Relaxed structures: SnSeS

In SnSeS, every Sn atom was replaced by Ti, Zr or Hf. Each began in the structure of SnSeS, and the atoms and the lattice relaxed within its symmetry.

SnSeS (P3m1), relaxed in r2SCAN+D3(BJ) (VASP):
{"group": "P3m1", "cell": {"a": 3.743, "c": 12.169}, "sites": [["S", "1b", "1/3", "2/3", 0.4967], ["S", "1c", "2/3", "1/3", 0.2532], ["Se", "1a", 0, 0, 0.7462], ["Se", "1b", "1/3", "2/3", 0.0038], ["Sn", "1a", 0, 0, 0.135], ["Sn", "1c", "2/3", "1/3", 0.6151]]}

SnSeS (P3m1), relaxed in vdW-DF2 (SIESTA):
{"group": "P3m1", "cell": {"a": 3.99, "c": 12.449}, "sites": [["S", "1b", "1/3", "2/3", 0.4921], ["S", "1c", "2/3", "1/3", 0.2576], ["Se", "1a", 0, 0, 0.7466], ["Se", "1b", "1/3", "2/3", 0.0034], ["Sn", "1a", 0, 0, 0.1375], ["Sn", "1c", "2/3", "1/3", 0.6129]]}

TiSeS (P3m1), relaxed in r2SCAN+D3(BJ) (VASP):
{"group": "P3m1", "cell": {"a": 3.467, "c": 11.971}, "sites": [["S", "1b", "1/3", "2/3", 0.4994], ["S", "1c", "2/3", "1/3", 0.2503], ["Se", "1a", 0, 0, 0.7441], ["Se", "1b", "1/3", "2/3", 0.0058], ["Ti", "1a", 0, 0, 0.139], ["Ti", "1c", "2/3", "1/3", 0.6113]]}

TiSeS (P3m1), relaxed in PBE+D3(BJ) (VASP):
{"group": "P3m1", "cell": {"a": 3.42, "c": 11.742}, "sites": [["S", "1b", "1/3", "2/3", 0.495], ["S", "1c", "2/3", "1/3", 0.2546], ["Se", "1a", 0, 0, 0.7492], ["Se", "1b", "1/3", "2/3", 0.0006], ["Ti", "1a", 0, 0, 0.1396], ["Ti", "1c", "2/3", "1/3", 0.611]]}

TiSeS (P3m1), relaxed in vdW-DF2 (SIESTA):
{"group": "P3m1", "cell": {"a": 3.618, "c": 12.553}, "sites": [["S", "1b", "1/3", "2/3", 0.5026], ["S", "1c", "2/3", "1/3", 0.2474], ["Se", "1a", 0, 0, 0.7385], ["Se", "1b", "1/3", "2/3", 0.0113], ["Ti", "1a", 0, 0, 0.1419], ["Ti", "1c", "2/3", "1/3", 0.6083]]}

ZrSeS (P3m1), relaxed in r2SCAN+D3(BJ) (VASP):
{"group": "P3m1", "cell": {"a": 3.729, "c": 12.147}, "sites": [["S", "1b", "1/3", "2/3", 0.4993], ["S", "1c", "2/3", "1/3", 0.2506], ["Se", "1a", 0, 0, 0.7465], ["Se", "1b", "1/3", "2/3", 0.0035], ["Zr", "1a", 0, 0, 0.1367], ["Zr", "1c", "2/3", "1/3", 0.6134]]}

ZrSeS (P3m1), relaxed in PBE+D3(BJ) (VASP):
{"group": "P3m1", "cell": {"a": 3.691, "c": 11.922}, "sites": [["S", "1b", "1/3", "2/3", 0.4954], ["S", "1c", "2/3", "1/3", 0.2545], ["Se", "1a", 0, 0, 0.7511], ["Se", "1b", "1/3", "2/3", 0.9987], ["Zr", "1a", 0, 0, 0.1372], ["Zr", "1c", "2/3", "1/3", 0.613]]}

ZrSeS (P3m1), relaxed in vdW-DF2 (SIESTA):
{"group": "P3m1", "cell": {"a": 3.859, "c": 12.653}, "sites": [["S", "1b", "1/3", "2/3", 0.5014], ["S", "1c", "2/3", "1/3", 0.2486], ["Se", "1a", 0, 0, 0.7415], ["Se", "1b", "1/3", "2/3", 0.0084], ["Zr", "1a", 0, 0, 0.1389], ["Zr", "1c", "2/3", "1/3", 0.6112]]}

HfSeS (P3m1), relaxed in vdW-DF2 (SIESTA):
{"group": "P3m1", "cell": {"a": 3.815, "c": 12.585}, "sites": [["Hf", "1a", 0, 0, 0.1382], ["Hf", "1c", "2/3", "1/3", 0.6118], ["S", "1b", "1/3", "2/3", 0.5021], ["S", "1c", "2/3", "1/3", 0.2479], ["Se", "1a", 0, 0, 0.7414], ["Se", "1b", "1/3", "2/3", 0.0086]]}

ZrSeS (P3m1), held on the lattice of SnSeS, relaxed in r2SCAN+D3(BJ) (VASP):
{"group": "P3m1", "cell": {"a": 3.743, "c": 12.174}, "sites": [["S", "1b", "1/3", "2/3", 0.4999], ["S", "1c", "2/3", "1/3", 0.2501], ["Se", "1a", 0, 0, 0.7456], ["Se", "1b", "1/3", "2/3", 0.0043], ["Zr", "1a", 0, 0, 0.1369], ["Zr", "1c", "2/3", "1/3", 0.6132]]}

ZrSeS (P3m1), held on the lattice of SnSeS, relaxed in PBE+D3(BJ) (VASP):
{"group": "P3m1", "cell": {"a": 3.752, "c": 11.847}, "sites": [["S", "1b", "1/3", "2/3", 0.497], ["S", "1c", "2/3", "1/3", 0.253], ["Se", "1a", 0, 0, 0.7496], ["Se", "1b", "1/3", "2/3", 0.0003], ["Zr", "1a", 0, 0, 0.1375], ["Zr", "1c", "2/3", "1/3", 0.6126]]}

ZrSeS (P3m1), held on the lattice of SnSeS, relaxed in vdW-DF2 (SIESTA):
{"group": "P3m1", "cell": {"a": 3.99, "c": 12.452}, "sites": [["S", "1b", "1/3", "2/3", 0.5044], ["S", "1c", "2/3", "1/3", 0.2457], ["Se", "1a", 0, 0, 0.7391], ["Se", "1b", "1/3", "2/3", 0.0108], ["Zr", "1a", 0, 0, 0.1391], ["Zr", "1c", "2/3", "1/3", 0.6108]]}
